Relaxed structures: LiNbO2

In LiNbO2, every Li atom was replaced by Na or K. Each began in the structure of LiNbO2, and the atoms and the lattice relaxed within its symmetry.

LiNbO2 (R3m), relaxed in r2SCAN (VASP):
{"group": "R3m", "cell": {"a": 2.895, "c": 15.878}, "sites": [["Li", "3a", 0, 0, 0.9997], ["Nb", "3a", 0, 0, 0.1715], ["O", "3a", 0, 0, 0.4213], ["O", "3a", 0, 0, 0.5889]]}

LiNbO2 (R3m), relaxed in PBEsol (VASP):
{"group": "R3m", "cell": {"a": 2.884, "c": 15.842}, "sites": [["Li", "3a", 0, 0, 0.0002], ["Nb", "3a", 0, 0, 0.8285], ["O", "3a", 0, 0, 0.4115], ["O", "3a", 0, 0, 0.5784]]}

LiNbO2 (R3m), relaxed in vdW-DF3-opt2 (Quantum ESPRESSO):
{"group": "R3m", "cell": {"a": 2.897, "c": 15.886}, "sites": [["Li", "3a", 0, 0, 0.0001], ["Nb", "3a", 0, 0, 0.8285], ["O", "3a", 0, 0, 0.4111], ["O", "3a", 0, 0, 0.5788]]}

LiNbO2 (R3m), relaxed in LDA (GPAW):
{"group": "R3m", "cell": {"a": 2.859, "c": 15.672}, "sites": [["Li", "3a", 0, 0, 0], ["Nb", "3a", 0, 0, 0.8285], ["O", "3a", 0, 0, 0.4119], ["O", "3a", 0, 0, 0.5782]]}

LiNbO2 (R3m), relaxed in vdW-DF-cx (SIESTA):
{"group": "R3m", "cell": {"a": 2.897, "c": 16.012}, "sites": [["Li", "3a", 0, 0, 0.9995], ["Nb", "3a", 0, 0, 0.8286], ["O", "3a", 0, 0, 0.4119], ["O", "3a", 0, 0, 0.5785]]}

NaNbO2 (R3m), relaxed in PBEsol (VASP):
{"group": "R3m", "cell": {"a": 2.939, "c": 17.522}, "sites": [["Na", "3a", 0, 0, 0.9986], ["Nb", "3a", 0, 0, 0.8288], ["O", "3a", 0, 0, 0.4214], ["O", "3a", 0, 0, 0.5698]]}

NaNbO2 (R3m), relaxed in vdW-DF3-opt2 (Quantum ESPRESSO):
{"group": "R3m", "cell": {"a": 2.953, "c": 17.579}, "sites": [["Na", "3a", 0, 0, 0.0015], ["Nb", "3a", 0, 0, 0.1711], ["O", "3a", 0, 0, 0.4298], ["O", "3a", 0, 0, 0.5789]]}

NaNbO2 (R3m), relaxed in vdW-DF-cx (SIESTA):
{"group": "R3m", "cell": {"a": 2.95, "c": 17.648}, "sites": [["Na", "3a", 0, 0, 0.9985], ["Nb", "3a", 0, 0, 0.8289], ["O", "3a", 0, 0, 0.4213], ["O", "3a", 0, 0, 0.57]]}

KNbO2 (R3m), relaxed in PBEsol (VASP):
{"group": "R3m", "cell": {"a": 2.991, "c": 19.369}, "sites": [["K", "3a", 0, 0, 0.0018], ["Nb", "3a", 0, 0, 0.171], ["O", "3a", 0, 0, 0.4384], ["O", "3a", 0, 0, 0.5702]]}

KNbO2 (R3m), relaxed in vdW-DF3-opt2 (Quantum ESPRESSO):
{"group": "R3m", "cell": {"a": 3.003, "c": 19.417}, "sites": [["K", "3a", 0, 0, 0.9982], ["Nb", "3a", 0, 0, 0.829], ["O", "3a", 0, 0, 0.4294], ["O", "3a", 0, 0, 0.562]]}

KNbO2 (R3m), relaxed in LDA (GPAW):
{"group": "R3m", "cell": {"a": 2.954, "c": 19.07}, "sites": [["K", "3a", 0, 0, 0.0017], ["Nb", "3a", 0, 0, 0.1711], ["O", "3a", 0, 0, 0.4382], ["O", "3a", 0, 0, 0.5704]]}

KNbO2 (R3m), relaxed in vdW-DF-cx (SIESTA):
{"group": "R3m", "cell": {"a": 3.0, "c": 19.414}, "sites": [["K", "3a", 0, 0, 0.9982], ["Nb", "3a", 0, 0, 0.829], ["O", "3a", 0, 0, 0.4294], ["O", "3a", 0, 0, 0.5621]]}
